Computed properties of AgCuCdGeSe4 (I-4)

The starting structure is a calculated one from the Open Quantum Materials Database.

Method
Our DFT code relaxed the cell in r2SCAN, with our DFT code's soft PAW datasets, plane waves to 500 eV, Gaussian smearing of 0.02 eV. A copy was also relaxed with the hybrid HSE06 (our DFT code) and PBEsol (our DFT code).

Computing times, on virtual CPUs of a shared AMD EPYC server
Method | k-points | One run
r2SCAN (our DFT code) | 6×6×6 | 2.4 min on 1 CPU
r2SCAN (GPAW) | 6×6×6 | not given
PBEsol (our DFT code) | 6×6×6 | 81 s on 1 CPU
r2SCAN+rVV10 (our DFT code) | 6×6×6 | 72 s on 1 CPU
HSE06 (our DFT code) | 3×3×3 | 1.8 min on 1 CPU
PBE0-1/3 (VASP) | 3×3×3 | not given
One run is the wall time to compute the 8-atom cell from scratch, at fixed geometry with those k-points, plus any analysis of its bands, orbitals and charges, which differs between methods. Semilocal runs correct the energies, forces and stresses of HSE06 (our DFT code) and PBE0-1/3 (VASP) for a coarse k-mesh, and a single run's time leaves them out.

The HSE06 k-mesh is coarse, which can put its gap about 0.05 eV off.

Structure
The crystal is tetragonal (I-4). Its primitive cell in POSCAR format:
AgCuCdGeSe4
1.0
-2.9437 2.9437 5.6955
2.9437 -2.9437 5.6955
2.9437 2.9437 -5.6955
Cu Ge Se Ag Cd
1 1 4 1 1
Direct
0.5 0.5 0
0.75 0.25 0.5
0.4098 0.8773 0.0418
0.1227 0.1646 0.5325
0.8354 0.3679 0.9582
0.6321 0.5902 0.4675
0 0 0
0.25 0.75 0.5

Cd has 4 Se at 2.69 Å; Cu has 4 Se at 2.40 Å; Ag has 4 Se at 2.63 Å.

Properties
Property | r2SCAN | HSE06 | PBEsol
Band gap (eV) | 0.12 | 0.83 | 0.00
Formation energy (eV/atom) | −0.392 | −0.437 | −0.286
Volume per atom (Å³) | 24.68 | 24.95 | 24.09
Bulk modulus (GPa) | n/a | n/a | 61
Harmonic-mean electron mass (m_e) | n/a | 0.094 | n/a
Harmonic-mean hole mass (m_e) | n/a | 0.24 | n/a

The r2SCAN gap is so narrow that the bands may be crossed or inverted. PBE0-1/3 typically makes a semiconductor's gap 1.1 eV too wide. The hybrid PBE0-1/3 in the program VASP disagrees on the band gap, giving 2.12 eV. Local-orbital vdW-DF2 in the program SIESTA disagrees on the volume per atom, giving 28.72 Å³.

Stability
At 0 K, r2SCAN finds no imaginary vibration at the zone centre.